Crystal record: LuZrCu2Ga2 (P-6m2)

This crystal was built from YZrCu2Ga2 (P-6m2) by replacing Y by Lu.

The DFT code relaxed the cell in r2SCAN, with the DFT code's soft PAW datasets, plane waves to 500 eV, Gaussian smearing of 0.1 eV. A copy was also relaxed with the hybrid HSE06.

Computing times, on virtual CPUs of a shared Intel Xeon server
Method | k-points | One run
r2SCAN | 10×10×5 | 3.8 min on 1 CPU
r2SCAN+D3(BJ)+SOC | 10×10×5 | 4.6 min on 2 CPUs
HSE06 | 8×8×4 | 2 min on 8 CPUs
One run is the wall time to compute the 6-atom cell from scratch, at fixed geometry with those k-points, plus any analysis of its bands, orbitals and charges, which differs between methods.

The plasma energy is the unscreened one, from the bands' slopes on the Fermi surface, which was sampled on a fine grid of its own, and not on the k-mesh. It is not the plasmon's energy, which is shifted by transitions between bands. Among metals that have been measured, Drude fits to optical data mostly come within 10% of such values for simple and noble metals. They are up to about 40% lower for transition metals and their compounds, and lower still for strongly correlated ones. The mean over directions is a root mean square. The product ρλ of resistivity and mean free path follows from the Fermi surface alone, which was sampled on a fine grid of its own, and not on the k-mesh. It assumes one mean free path λ for all electrons, and gives neither ρ nor λ by itself. The smaller it is, the less resistivity a thin film's or wire's surfaces add. As a guide to real films it is rough: among metals that have been measured, fits to resistivity against thickness match it for some, and are larger for most, at times tenfold. The mean over directions is a harmonic one, and can be far from the value in any one direction: here the values in the basal plane and along c differ by a factor of up to 1.6. HSE06 tends to make a metal's bands too wide and its moments too large, so a GGA is often nearer to measurement.

The crystal is hexagonal (P-6m2). Its primitive cell in POSCAR format:
LuZrCu2Ga2
1.0
4.2142 0 0
-2.1071 3.6496 0
0 0 6.7343
Cu Ga Lu Zr
2 2 1 1
Direct
0.3333 0.6667 0.2941
0.3333 0.6667 0.7059
0.6667 0.3333 0.2499
0.6667 0.3333 0.7501
0 0 0
0 0 0.5

At 0 K, PBEsol in a DFT program finds an imaginary vibration in a supercell of 192 atoms, which may only come from too few k-points.

Property | r2SCAN | HSE06
Formation energy (eV/atom) | −0.529 | −0.510
Volume per atom (Å³) | 17.26 | 17.69
Drude plasma energy (mean over directions), in eV | 3.30 | n/a
Resistivity times mean free path, ρλ (mean over directions), in 10⁻¹⁶ Ω m² | 13.2 | n/a

It has no band gap in r2SCAN. It has none in HSE06 either.